Relaxed structures: Y2TaPd9

One point defect at a time was put into Y2TaPd9: Y vacancy; B interstitial. The perfect cell has 24 atoms. Its lattice was held, and the atoms relaxed.

Y2TaPd9 (P4/mmm), relaxed in r2SCAN:
{"group": "P4/mmm", "cell": {"a": 4.036, "c": 12.122}, "sites": [["Pd", "1c", 0.5, 0.5, 0], ["Pd", "2e", 0, 0.5, 0.5], ["Pd", "2h", 0.5, 0.5, 0.3257], ["Pd", "4i", 0, 0.5, 0.1524], ["Ta", "1a", 0, 0, 0], ["Y", "2g", 0, 0, 0.3332]]}

Y2TaPd9 (P4/mmm), relaxed in PBEsol:
{"group": "P4/mmm", "cell": {"a": 4.003, "c": 12.03}, "sites": [["Pd", "1c", 0.5, 0.5, 0], ["Pd", "2e", 0, 0.5, 0.5], ["Pd", "2h", 0.5, 0.5, 0.3262], ["Pd", "4i", 0, 0.5, 0.1534], ["Ta", "1a", 0, 0, 0], ["Y", "2g", 0, 0, 0.3334]]}

A neutral Y vacancy in Y2TaPd9 (P4/mmm), 24-atom cell, relaxed in r2SCAN:
{"group": "I4mm", "cell": {"a": 5.708, "c": 24.243}, "sites": [["Pd", "4b", 0, 0.5, 0.0011], ["Pd", "4b", 0, 0.5, 0.1625], ["Pd", "4b", 0, 0.5, 0.3371], ["Pd", "8c", 0.2437, 0.2437, 0.2469], ["Pd", "8c", 0.2472, 0.2472, 0.0781], ["Pd", "8c", 0.2496, 0.2496, 0.4245], ["Ta", "2a", 0, 0, 0.0005], ["Ta", "2a", 0, 0, 0.5053], ["Y", "2a", 0, 0, 0.3329], ["Y", "2a", 0, 0, 0.6667], ["Y", "2a", 0, 0, 0.8287]]}

A neutral Y vacancy in Y2TaPd9 (P4/mmm), 24-atom cell, relaxed in PBEsol:
{"group": "I4mm", "cell": {"a": 5.661, "c": 24.059}, "sites": [["Pd", "4b", 0, 0.5, 0.0011], ["Pd", "4b", 0, 0.5, 0.1628], ["Pd", "4b", 0, 0.5, 0.3368], ["Pd", "8c", 0.2438, 0.2438, 0.2468], ["Pd", "8c", 0.247, 0.247, 0.0787], ["Pd", "8c", 0.2496, 0.2496, 0.4239], ["Ta", "2a", 0, 0, 0.0008], ["Ta", "2a", 0, 0, 0.505], ["Y", "2a", 0, 0, 0.3328], ["Y", "2a", 0, 0, 0.6665], ["Y", "2a", 0, 0, 0.829]]}

A neutral B interstitial in Y2TaPd9 (P4/mmm), 24-atom cell, relaxed in r2SCAN:
{"group": "I4/mmm", "cell": {"a": 5.708, "c": 24.243}, "sites": [["B", "2b", 0, 0, 0.5], ["Pd", "4e", 0, 0, 0.0879], ["Pd", "4e", 0, 0, 0.2501], ["Pd", "4e", 0, 0, 0.4107], ["Pd", "8h", 0.2412, 0.2412, 0], ["Pd", "16m", 0.2495, 0.2495, 0.1739], ["Ta", "4d", 0, 0.5, 0.25], ["Y", "8g", 0, 0.5, 0.0868]]}

A neutral B interstitial in Y2TaPd9 (P4/mmm), 24-atom cell, relaxed in PBEsol:
{"group": "I4/mmm", "cell": {"a": 5.661, "c": 24.059}, "sites": [["B", "2b", 0, 0, 0.5], ["Pd", "4e", 0, 0, 0.0877], ["Pd", "4e", 0, 0, 0.2501], ["Pd", "4e", 0, 0, 0.4107], ["Pd", "8h", 0.2409, 0.2409, 0], ["Pd", "16m", 0.2494, 0.2494, 0.1734], ["Ta", "4d", 0, 0.5, 0.25], ["Y", "8g", 0, 0.5, 0.0866]]}
